Relaxed structures: In2GaP2As

In In2GaP2As, every Ga atom was replaced by B or Al. Each began in the structure of In2GaP2As, and the atoms and the lattice relaxed within its symmetry.

In2GaP2As (Cm), relaxed in optB88-vdW (CP2K):
{"group": "Cm", "cell": {"a": 13.852, "b": 4.161, "c": 5.92, "beta": 115.15}, "sites": [["As", "2a", 0.3409, 0.5, 0.6063], ["Ga", "2a", 0.0052, 0, 0.0098], ["In", "2a", 0.1593, 0.5, 0.6637], ["In", "2a", 0.3353, 0, 0.3238], ["P", "2a", 0.0009, 0.5, 0.2253], ["P", "2a", 0.1583, 0, 0.9211]]}

In2AlP2As (Cm), relaxed in optB88-vdW (CP2K):
{"group": "Cm", "cell": {"a": 13.804, "b": 4.147, "c": 5.898, "beta": 115.08}, "sites": [["Al", "2a", 0.0046, 0, 0.0098], ["As", "2a", 0.342, 0.5, 0.609], ["In", "2a", 0.1593, 0.5, 0.6638], ["In", "2a", 0.3356, 0, 0.3238], ["P", "2a", 0.0012, 0.5, 0.2213], ["P", "2a", 0.1571, 0, 0.9224]]}

In2AlP2As (Cm), held on the lattice of In2GaP2As, relaxed in r2SCAN (our DFT code):
{"group": "Cm", "cell": {"a": 13.648, "b": 4.102, "c": 5.835, "beta": 115.17}, "sites": [["Al", "2a", 0.0041, 0, 0.0086], ["As", "2a", 0.3413, 0.5, 0.6066], ["In", "2a", 0.1601, 0.5, 0.6642], ["In", "2a", 0.3354, 0, 0.3247], ["P", "2a", 0.001, 0.5, 0.2241], ["P", "2a", 0.1581, 0, 0.9217]]}
